Relaxed structures: NbW2B6

In NbW2B6, every W atom was replaced by Zr or Ta. Each began in the structure of NbW2B6, and the atoms and the lattice relaxed within its symmetry.

NbW2B6 (R-3m), relaxed in rev-vdW-DF2 (VASP):
{"group": "R-3m", "cell": {"a": 5.304, "c": 9.974}, "sites": [["B", "18g", 0, 0.3281, 0.5], ["Nb", "3a", 0, 0, 0], ["W", "6c", 0, 0, 0.32]]}

NbW2B6 (R-3m), relaxed in rMS-RPBEl (VASP):
{"group": "R-3m", "cell": {"a": 5.307, "c": 9.934}, "sites": [["B", "18g", 0, 0.3286, 0.5], ["Nb", "3a", 0, 0, 0], ["W", "6c", 0, 0, 0.3195]]}

Zr2NbB6 (R-3m), relaxed in r2SCAN (VASP):
{"group": "R-3m", "cell": {"a": 5.438, "c": 10.446}, "sites": [["B", "18g", 0, 0.3345, 0.5], ["Nb", "3a", 0, 0, 0], ["Zr", "6c", 0, 0, 0.3338]]}

Zr2NbB6 (R-3m), relaxed in rMS-RPBEl (VASP):
{"group": "R-3m", "cell": {"a": 5.446, "c": 10.44}, "sites": [["B", "18g", 0, 0.3345, 0.5], ["Nb", "3a", 0, 0, 0], ["Zr", "6c", 0, 0, 0.3338]]}

Ta2NbB6 (R-3m), relaxed in r2SCAN (VASP):
{"group": "R-3m", "cell": {"a": 5.359, "c": 9.957}, "sites": [["B", "18g", 0, 0.333, 0.5], ["Nb", "3a", 0, 0, 0], ["Ta", "6c", 0, 0, 0.3335]]}

Ta2NbB6 (R-3m), relaxed in rev-vdW-DF2 (VASP):
{"group": "R-3m", "cell": {"a": 5.361, "c": 10.007}, "sites": [["B", "18g", 0, 0.3328, 0.5], ["Nb", "3a", 0, 0, 0], ["Ta", "6c", 0, 0, 0.3337]]}

Ta2NbB6 (R-3m), relaxed in rMS-RPBEl (VASP):
{"group": "R-3m", "cell": {"a": 5.361, "c": 9.977}, "sites": [["B", "18g", 0, 0.3331, 0.5], ["Nb", "3a", 0, 0, 0], ["Ta", "6c", 0, 0, 0.3334]]}

Zr2NbB6 (R-3m), held on the lattice of NbW2B6, relaxed in r2SCAN (VASP):
{"group": "R-3m", "cell": {"a": 5.302, "c": 9.923}, "sites": [["B", "18g", 0, 0.3344, 0.5], ["Nb", "3a", 0, 0, 0], ["Zr", "6c", 0, 0, 0.3335]]}

Zr2NbB6 (R-3m), held on the lattice of NbW2B6, relaxed in PBEsol (GPAW):
{"group": "R-3m", "cell": {"a": 5.29, "c": 9.835}, "sites": [["B", "18g", 0, 0.3344, 0.5], ["Nb", "3a", 0, 0, 0], ["Zr", "6c", 0, 0, 0.3335]]}

Zr2NbB6 (R-3m), held on the lattice of NbW2B6, relaxed in rMS-RPBEl (VASP):
{"group": "R-3m", "cell": {"a": 5.306, "c": 9.936}, "sites": [["B", "18g", 0, 0.3344, 0.5], ["Nb", "3a", 0, 0, 0], ["Zr", "6c", 0, 0, 0.3335]]}
